Relaxed structures: LiAg7

The amount of In in LiAg7 was varied, by putting it in place of one Ag atom (next to 12 Ag) in cells of 32 and 8 atoms. In each cell the atoms and the lattice relaxed.

In substituting for Ag (next to 12 Ag) in LiAg7 (Fm-3m), 3.57% In, relaxed in LDA (VASP):
{"group": "Pm-3m", "cell": {"a": 7.982}, "sites": [["Ag", "3c", 0, 0.5, 0.5], ["Ag", "12i", 0, 0.252, 0.252], ["Ag", "12j", 0.2506, 0.2506, 0.5], ["In", "1a", 0, 0, 0], ["Li", "1b", 0.5, 0.5, 0.5], ["Li", "3d", 0, 0, 0.5]]}

In substituting for Ag (next to 12 Ag) in LiAg7 (Fm-3m), 14.3% In, relaxed in LDA (VASP):
{"group": "Fm-3m", "cell": {"a": 8.05}, "sites": [["Ag", "24d", 0, 0.25, 0.25], ["In", "4a", 0, 0, 0], ["Li", "4b", 0, 0, 0.5]]}
